Relaxed structures from a DFT study of Cl on Se's site in CdSe (P63mc)

They can include metastable forms and reference structures, such as a clean host or a free molecule. Learned potentials proposed many of the starting structures, and made any amorphous part.

A periodic cell (Cd24ClSe23, charge +1), relaxed in r2SCAN+rVV10:
48
Lattice="8.6326 0 -7.0431 -4.3163 7.476 -7.0431 4.3163 7.476 7.0431" pbc="T T T"
Cd 2.042 8.658 -10.534
Se 4.303 4.983 -7.914
Se 2.168 8.718 -7.925
Se 6.455 8.732 -7.915
Cd 6.453 6.231 -7.06
Cd 6.476 13.678 -7.062
Cd 2.146 6.22 -7.035
Cd 4.302 9.959 -7.008
Cd 8.632 9.958 -7.029
Se 4.318 2.516 -4.405
Cl 8.63 2.495 -4.397
Se -2.173 6.21 -4.403
Se 2.142 6.24 -4.394
Se 6.461 6.217 -4.415
Se 8.634 9.949 -4.389
Se 0.002 9.994 -4.419
Se 4.317 9.97 -4.384
Se 6.5 13.7 -4.419
Cd 2.164 1.251 -3.511
Cd 0.002 4.977 -3.511
Cd 4.295 5.005 -3.509
Cd 8.634 5.12 -3.476
Cd -2.006 8.636 -3.471
Cd 2.154 8.729 -3.514
Cd 6.474 8.715 -3.517
Cd 8.631 12.433 -3.504
Cd 0.035 12.473 -3.502
Cd 4.33 12.468 -3.517
Se 2.172 1.231 -0.853
Se 0.001 4.998 -0.851
Se 4.32 4.989 -0.873
Se 8.625 4.961 -0.873
Se 2.15 8.723 -0.874
Se 6.462 8.714 -0.876
Se 10.767 8.707 -0.852
Se 0.003 12.443 -0.87
Se 4.32 12.45 -0.877
Cd -0.008 2.485 -0.165
Cd 4.328 2.502 -0.021
Cd 2.173 6.24 -0.004
Cd 6.472 6.233 0.005
Cd 4.308 9.962 0.009
Cd 8.601 9.972 -0.009
Cd 2.161 13.677 -0.008
Se 2.183 6.211 2.643
Se 6.493 6.239 2.647
Se 4.318 9.962 2.66
Cd 2.163 8.713 3.532

A periodic cell (Cd24ClSe23, charge -1), relaxed in r2SCAN+rVV10:
48
Lattice="8.6326 0 -7.0431 -4.3163 7.476 -7.0431 4.3163 7.476 7.0431" pbc="T T T"
Cd 4.274 5.023 -10.514
Cl 5.134 10.412 -10.47
Se 2.17 8.687 -8.303
Se 4.303 4.914 -7.871
Se 6.542 8.541 -7.808
Cd 4.27 9.857 -7.27
Cd 0.058 9.831 -7.205
Cd 2.16 6.311 -7.148
Cd 6.566 6.023 -7.027
Cd 6.47 13.692 -6.962
Cd 8.259 2.279 -6.483
Se 2.143 6.236 -4.464
Se 0.168 9.97 -4.514
Se 4.348 9.992 -4.55
Se 4.252 2.421 -4.354
Se -2.16 6.204 -4.411
Se 6.485 6.182 -4.37
Se 8.609 10.023 -4.427
Se 6.469 13.776 -4.335
Cd 6.86 1.547 -4.233
Cd 4.283 4.931 -3.562
Cd 6.459 8.723 -3.602
Cd 4.31 12.467 -3.575
Cd 0.005 4.966 -3.497
Cd 2.288 8.721 -3.549
Cd -1.719 8.561 -3.381
Cd 2.09 1.286 -3.319
Cd 8.707 5.407 -3.228
Se 10.614 8.602 -1.031
Se 4.294 4.923 -0.9
Se 2.141 8.639 -0.906
Se 6.398 8.691 -0.944
Se -0.038 12.43 -0.893
Se 4.297 12.451 -0.907
Se -0.01 4.67 -0.846
Se 1.975 1.324 -0.684
Se 8.542 5.012 -0.654
Cd 2.063 6.092 -0.095
Cd 2.141 13.732 -0.059
Cd 0.011 9.942 -0.019
Cd 8.558 9.873 0.047
Cd 4.282 9.951 -0.037
Cd 6.346 6.264 0.096
Se 2.192 6.28 2.549
Se 4.334 9.977 2.597
Se 6.427 6.284 2.735
Cd 2.146 8.772 3.417
Cd 4.271 4.952 3.504

A periodic cell (Cd48ClSe47, charge +1), relaxed in r2SCAN+rVV10:
96
Lattice="0 0 14.0861 12.9489 7.476 0 0 14.9521 0" pbc="T T T"
Se 4.307 2.526 2.621
Se 2.177 6.207 2.631
Se 6.496 6.244 2.639
Se 0.002 9.951 2.639
Se 4.318 9.97 2.641
Se 8.645 10.006 2.628
Cl 12.946 9.972 2.642
Se 2.13 13.703 2.627
Se 6.457 13.721 2.639
Se 10.777 13.683 2.625
Se 8.636 17.448 2.638
Se 10.828 21.184 2.622
Cd 2.165 8.717 3.525
Cd 6.48 8.734 3.523
Cd -0.001 12.425 3.549
Cd 4.31 12.458 3.525
Cd 8.602 12.489 3.549
Cd 6.473 16.214 3.52
Cd 10.786 16.192 3.521
Cd 8.649 19.939 3.518
Cd 4.353 5.007 3.551
Cd 0.001 5.122 3.567
Cd 10.676 8.661 3.558
Cd 2.301 16.121 3.573
Se 2.137 1.261 6.174
Se 4.316 4.986 6.182
Se 8.635 4.988 6.159
Se 2.156 8.717 6.165
Se 6.476 8.726 6.164
Se 10.804 8.73 6.167
Se 12.944 12.44 6.173
Se -0.001 12.46 6.181
Se 4.31 12.465 6.164
Se 8.63 12.463 6.181
Se 6.465 16.202 6.16
Se 10.789 16.194 6.162
Cd 6.481 6.235 7.043
Cd -0.001 9.961 7.043
Cd 4.314 9.97 7.041
Cd 8.625 9.972 7.05
Cd 6.466 13.712 7.043
Cd 8.63 17.445 7.036
Cd 4.321 2.497 7.055
Cd 2.161 6.234 7.052
Cd 12.939 9.968 7.093
Cd 2.158 13.702 7.051
Cd 10.782 13.713 7.054
Cd 10.789 21.173 7.052
Se 4.308 2.491 9.695
Se 2.15 6.228 9.693
Se 6.476 6.233 9.683
Se 10.79 6.237 9.693
Se 0 9.966 9.684
Se 4.314 9.97 9.682
Se 8.637 9.966 9.691
Se 12.946 9.969 9.727
Se 2.157 13.714 9.692
Se 6.47 13.709 9.683
Se 10.795 13.704 9.695
Se 8.631 17.445 9.677
Cd 4.318 4.989 10.547
Cd 8.629 4.981 10.549
Cd 0 12.456 10.547
Cd 8.626 12.464 10.547
Cd 6.477 16.199 10.55
Cd 2.158 8.725 10.553
Cd 6.469 8.724 10.551
Cd 10.777 8.717 10.58
Cd 4.316 12.459 10.552
Cd 12.947 12.472 10.581
Cd 2.165 16.193 10.58
Cd 10.788 16.203 10.55
Se 0 5.004 13.248
Se 4.325 4.994 13.194
Se 8.625 4.98 13.196
Se 2.158 8.728 13.201
Se 6.466 8.722 13.199
Se 10.769 8.713 13.248
Se 0.001 12.449 13.194
Se 4.32 12.457 13.199
Se 8.621 12.469 13.194
Se 2.17 16.189 13.248
Se 6.479 16.197 13.197
Se 10.789 16.207 13.197
Cd 12.944 9.969 13.921
Cd 4.344 2.511 14.054
Cd 2.187 6.248 14.068
Cd 6.481 6.236 14.078
Cd 0 9.961 14.079
Cd 4.314 9.97 14.08
Cd 8.598 9.989 14.064
Cd 2.159 13.673 14.064
Cd 6.466 13.712 14.079
Cd 10.761 13.726 14.059
Cd 8.632 17.445 14.078
Cd 10.79 21.146 14.057

A periodic cell (Cd24ClSe23, charge +1), relaxed in HSE06:
48
Lattice="8.6326 0 -7.0431 -4.3163 7.476 -7.0431 4.3163 7.476 7.0431" pbc="T T T"
Cd 2.042 8.658 -10.534
Se 4.303 4.983 -7.914
Se 2.168 8.718 -7.925
Se 6.455 8.732 -7.915
Cd 6.453 6.231 -7.06
Cd 6.476 13.678 -7.062
Cd 2.146 6.22 -7.035
Cd 4.302 9.959 -7.008
Cd 8.632 9.958 -7.029
Se 4.318 2.516 -4.405
Cl 8.63 2.495 -4.397
Se -2.173 6.21 -4.403
Se 2.142 6.24 -4.394
Se 6.461 6.217 -4.415
Se 8.634 9.949 -4.389
Se 0.002 9.994 -4.419
Se 4.317 9.97 -4.384
Se 6.5 13.7 -4.419
Cd 2.164 1.251 -3.511
Cd 0.002 4.977 -3.511
Cd 4.295 5.005 -3.509
Cd 8.634 5.12 -3.476
Cd -2.006 8.636 -3.471
Cd 2.154 8.729 -3.514
Cd 6.474 8.715 -3.517
Cd 8.631 12.433 -3.504
Cd 0.035 12.473 -3.502
Cd 4.33 12.468 -3.517
Se 2.172 1.231 -0.853
Se 0.001 4.998 -0.851
Se 4.32 4.989 -0.873
Se 8.625 4.961 -0.873
Se 2.15 8.723 -0.874
Se 6.462 8.714 -0.876
Se 10.767 8.707 -0.852
Se 0.003 12.443 -0.87
Se 4.32 12.45 -0.877
Cd -0.008 2.485 -0.165
Cd 4.328 2.502 -0.021
Cd 2.173 6.24 -0.004
Cd 6.472 6.233 0.005
Cd 4.308 9.962 0.009
Cd 8.601 9.972 -0.009
Cd 2.161 13.677 -0.008
Se 2.183 6.211 2.643
Se 6.493 6.239 2.647
Se 4.318 9.962 2.66
Cd 2.163 8.713 3.532

A periodic cell (Cd24ClSe23, net moment 1 μB), relaxed in HSE06:
48
Lattice="8.6326 0 -7.0431 -4.3163 7.476 -7.0431 4.3163 7.476 7.0431" pbc="T T T"
Cd 2.08 8.659 -10.524
Se 4.304 4.97 -7.906
Se 2.184 8.708 -7.914
Se 6.464 8.725 -7.92
Cd 6.456 6.222 -7.063
Cd 6.48 13.669 -7.055
Cd 2.152 6.215 -7.013
Cd 8.635 9.947 -7.017
Cd 4.318 9.958 -7.002
Se 4.343 2.506 -4.4
Cl 8.655 2.484 -4.407
Se -2.164 6.21 -4.393
Se 2.154 6.236 -4.377
Se 6.474 6.212 -4.421
Se 8.646 9.938 -4.381
Se 0.018 9.989 -4.415
Se 4.331 9.973 -4.377
Se 6.519 13.697 -4.414
Cd 2.188 1.246 -3.502
Cd 0.006 4.971 -3.505
Cd 4.312 4.998 -3.511
Cd 8.655 5.121 -3.485
Cd -2.015 8.653 -3.481
Cd 2.17 8.729 -3.507
Cd 6.478 8.704 -3.512
Cd 8.643 12.423 -3.496
Cd 0.051 12.466 -3.491
Cd 4.352 12.468 -3.504
Se 4.33 4.98 -0.876
Se 8.631 4.954 -0.879
Se 2.158 8.716 -0.867
Se 6.467 8.702 -0.871
Se 10.772 8.695 -0.856
Se 0.011 12.434 -0.861
Se 4.329 12.443 -0.865
Se 2.185 1.221 -0.843
Se 0.005 4.98 -0.848
Cd -0.001 2.471 -0.157
Cd 4.343 2.497 -0.014
Cd 2.178 6.227 -0.01
Cd 6.479 6.221 0.018
Cd 4.316 9.954 0.016
Cd 8.61 9.959 -0.001
Cd 2.167 13.669 0.006
Se 2.207 6.203 2.636
Se 6.512 6.233 2.658
Se 4.339 9.954 2.666
Cd 2.179 8.705 3.527

A periodic cell (Cd24ClSe23, charge -1), relaxed in HSE06:
48
Lattice="8.6326 0 -7.0431 -4.3163 7.476 -7.0431 4.3163 7.476 7.0431" pbc="T T T"
Cd 4.285 5.018 -10.517
Cl 5.144 10.413 -10.481
Se 2.172 8.694 -8.276
Se 4.301 4.921 -7.877
Se 6.543 8.555 -7.811
Cd 4.276 9.869 -7.255
Cd 0.056 9.844 -7.193
Cd 2.155 6.304 -7.144
Cd 6.551 6.039 -7.021
Cd 6.467 13.69 -6.964
Cd 8.266 2.277 -6.503
Se 2.143 6.235 -4.455
Se 0.163 9.964 -4.499
Se 4.35 9.988 -4.534
Se 4.251 2.431 -4.365
Se -2.146 6.201 -4.402
Se 6.486 6.19 -4.364
Se 8.614 10.016 -4.424
Se 6.477 13.754 -4.342
Cd 6.853 1.532 -4.234
Cd 4.284 4.929 -3.564
Cd 6.459 8.728 -3.6
Cd 4.313 12.467 -3.579
Cd 0.01 4.951 -3.495
Cd 2.285 8.717 -3.549
Cd -1.722 8.557 -3.377
Cd 2.096 1.274 -3.341
Cd 8.709 5.403 -3.239
Se 10.605 8.599 -1.028
Se 4.285 4.931 -0.904
Se 2.138 8.644 -0.908
Se 6.389 8.691 -0.944
Se -0.037 12.426 -0.889
Se 4.29 12.455 -0.911
Se -0.015 4.701 -0.843
Se 1.993 1.312 -0.704
Se 8.546 5.017 -0.671
Cd 2.064 6.101 -0.085
Cd 2.137 13.726 -0.053
Cd 0.011 9.944 -0.011
Cd 8.552 9.875 0.035
Cd 4.276 9.957 -0.039
Cd 6.346 6.261 0.085
Se 2.195 6.285 2.559
Se 4.328 9.969 2.598
Se 6.425 6.27 2.723
Cd 2.15 8.771 3.427
Cd 4.271 4.949 3.507

A periodic cell (Cd24ClSe23, charge +1), relaxed in DD-RSH-CAM:
48
Lattice="8.6326 0 -7.0431 -4.3163 7.476 -7.0431 4.3163 7.476 7.0431" pbc="T T T"
Cd 2.042 8.658 -10.534
Se 4.303 4.983 -7.914
Se 2.168 8.718 -7.925
Se 6.455 8.732 -7.915
Cd 6.453 6.231 -7.06
Cd 6.476 13.678 -7.062
Cd 2.146 6.22 -7.035
Cd 4.302 9.959 -7.008
Cd 8.632 9.958 -7.029
Se 4.318 2.516 -4.405
Cl 8.63 2.495 -4.397
Se -2.173 6.21 -4.403
Se 2.142 6.24 -4.394
Se 6.461 6.217 -4.415
Se 8.634 9.949 -4.389
Se 0.002 9.994 -4.419
Se 4.317 9.97 -4.384
Se 6.5 13.7 -4.419
Cd 2.164 1.251 -3.511
Cd 0.002 4.977 -3.511
Cd 4.295 5.005 -3.509
Cd 8.634 5.12 -3.476
Cd -2.006 8.636 -3.471
Cd 2.154 8.729 -3.514
Cd 6.474 8.715 -3.517
Cd 8.631 12.433 -3.504
Cd 0.035 12.473 -3.502
Cd 4.33 12.468 -3.517
Se 2.172 1.231 -0.853
Se 0.001 4.998 -0.851
Se 4.32 4.989 -0.873
Se 8.625 4.961 -0.873
Se 2.15 8.723 -0.874
Se 6.462 8.714 -0.876
Se 10.767 8.707 -0.852
Se 0.003 12.443 -0.87
Se 4.32 12.45 -0.877
Cd -0.008 2.485 -0.165
Cd 4.328 2.502 -0.021
Cd 2.173 6.24 -0.004
Cd 6.472 6.233 0.005
Cd 4.308 9.962 0.009
Cd 8.601 9.972 -0.009
Cd 2.161 13.677 -0.008
Se 2.183 6.211 2.643
Se 6.493 6.239 2.647
Se 4.318 9.962 2.66
Cd 2.163 8.713 3.532

A periodic cell (Cd24ClSe23, charge -1), relaxed in DD-RSH-CAM:
48
Lattice="8.6326 0 -7.0431 -4.3163 7.476 -7.0431 4.3163 7.476 7.0431" pbc="T T T"
Cd 4.284 5.019 -10.516
Cl 5.141 10.413 -10.478
Se 2.172 8.693 -8.277
Se 4.301 4.92 -7.875
Se 6.544 8.552 -7.81
Cd 4.278 9.87 -7.26
Cd 0.056 9.845 -7.195
Cd 2.155 6.304 -7.146
Cd 6.552 6.036 -7.02
Cd 6.468 13.69 -6.961
Cd 8.272 2.281 -6.503
Se 2.142 6.236 -4.456
Se 0.163 9.962 -4.502
Se 4.35 9.989 -4.54
Se 4.251 2.428 -4.361
Se -2.148 6.203 -4.403
Se 6.487 6.187 -4.363
Se 8.613 10.018 -4.423
Se 6.476 13.757 -4.337
Cd 6.854 1.534 -4.215
Cd 4.283 4.928 -3.564
Cd 6.458 8.727 -3.603
Cd 4.312 12.467 -3.581
Cd 0.009 4.951 -3.498
Cd 2.287 8.718 -3.55
Cd -1.73 8.562 -3.38
Cd 2.096 1.273 -3.339
Cd 8.71 5.397 -3.238
Se 10.609 8.6 -1.029
Se 4.286 4.931 -0.905
Se 2.137 8.643 -0.909
Se 6.39 8.691 -0.947
Se -0.037 12.427 -0.889
Se 4.29 12.455 -0.912
Se -0.014 4.699 -0.847
Se 1.993 1.314 -0.702
Se 8.545 5.017 -0.667
Cd 2.064 6.1 -0.086
Cd 2.136 13.727 -0.053
Cd 0.011 9.945 -0.01
Cd 8.553 9.874 0.036
Cd 4.276 9.957 -0.04
Cd 6.345 6.262 0.087
Se 2.193 6.284 2.556
Se 4.33 9.969 2.595
Se 6.423 6.27 2.726
Cd 2.152 8.772 3.425
Cd 4.267 4.946 3.506

A periodic cell (Cd24ClSe23, net moment 1 μB), relaxed in DD-RSH-CAM:
48
Lattice="8.6326 0 -7.0431 -4.3163 7.476 -7.0431 4.3163 7.476 7.0431" pbc="T T T"
Cd 2.08 8.659 -10.524
Se 4.304 4.97 -7.906
Se 2.184 8.708 -7.914
Se 6.464 8.725 -7.92
Cd 6.456 6.222 -7.063
Cd 6.48 13.669 -7.055
Cd 2.152 6.215 -7.013
Cd 8.635 9.947 -7.017
Cd 4.318 9.958 -7.002
Se 4.343 2.506 -4.4
Cl 8.655 2.484 -4.407
Se -2.164 6.21 -4.393
Se 2.154 6.236 -4.377
Se 6.474 6.212 -4.421
Se 8.646 9.938 -4.381
Se 0.018 9.989 -4.415
Se 4.331 9.973 -4.377
Se 6.519 13.697 -4.414
Cd 2.188 1.246 -3.502
Cd 0.006 4.971 -3.505
Cd 4.312 4.998 -3.511
Cd 8.655 5.121 -3.485
Cd -2.015 8.653 -3.481
Cd 2.17 8.729 -3.507
Cd 6.478 8.704 -3.512
Cd 8.643 12.423 -3.496
Cd 0.051 12.466 -3.491
Cd 4.352 12.468 -3.504
Se 4.33 4.98 -0.876
Se 8.631 4.954 -0.879
Se 2.158 8.716 -0.867
Se 6.467 8.702 -0.871
Se 10.772 8.695 -0.856
Se 0.011 12.434 -0.861
Se 4.329 12.443 -0.865
Se 2.185 1.221 -0.843
Se 0.005 4.98 -0.848
Cd -0.001 2.471 -0.157
Cd 4.343 2.497 -0.014
Cd 2.178 6.227 -0.01
Cd 6.479 6.221 0.018
Cd 4.316 9.954 0.016
Cd 8.61 9.959 -0.001
Cd 2.167 13.669 0.006
Se 2.207 6.203 2.636
Se 6.512 6.233 2.658
Se 4.339 9.954 2.666
Cd 2.179 8.705 3.527
